Trigonal Ta3Mo3Ga2C4 from first principles

This crystal was derived from Ta3Mo3Al2C4 (P3m1; itself made from Ta3AlC2 by substitution) by replacing Al by Ga.

We optimised the atoms and lattice with plane-wave PBEsol in VASP, keeping the symmetry. For comparison we relaxed it with the machine-learned potential PET-OMat-S.

Computing times, on virtual CPUs of a shared server
Method | k-points | One run
PBEsol (VASP) | 11×11×2 | 2.9 min on 4 CPUs
revTPSS (VASP) | 11×11×2 | 28 min on 8 CPUs
PET-OMat-S | n/a | under 1 s on 1 CPU
One run is the wall time to compute the 12-atom cell from scratch, at fixed geometry with those k-points, plus any analysis of its bands, orbitals and charges, which differs between methods.

The density of states is a broadened average over interpolated bands, and can be 20% or more from the value at the Fermi level itself. The formation energy's elemental references include diamond-cubic C.

Property | PBEsol | PET-OMat-S
Formation energy (eV/atom) | −0.434 | −0.393
Volume per atom (Å³) | 12.53 | 12.92
Bulk modulus (GPa) | n/a | 211
Density of states within 0.4 eV of E_F (states/eV per atom) | 0.43 | n/a

It has no band gap in PBEsol, and the states at the Fermi level are mainly Mo d.

At 0 K, PET-OMat-S finds no imaginary vibration in a supercell of 48 atoms.

The crystal is trigonal (P3m1). Its primitive cell in extended XYZ format, in Å:
12
Lattice="3.0622 0 0 -1.5311 2.652 0 0 0 18.5087" pbc="T T T"
C 1.531 0.884 7.882
C 1.531 0.884 1.334
C 0 1.768 10.512
C 0 1.768 17.211
Ga 0 0 4.61
Ga 0 0 13.963
Mo 0 1.768 2.48
Mo 0 1.768 6.746
Mo 1.531 0.884 16.055
Ta 1.531 0.884 11.78
Ta 0 0 9.202
Ta 0 0 0.023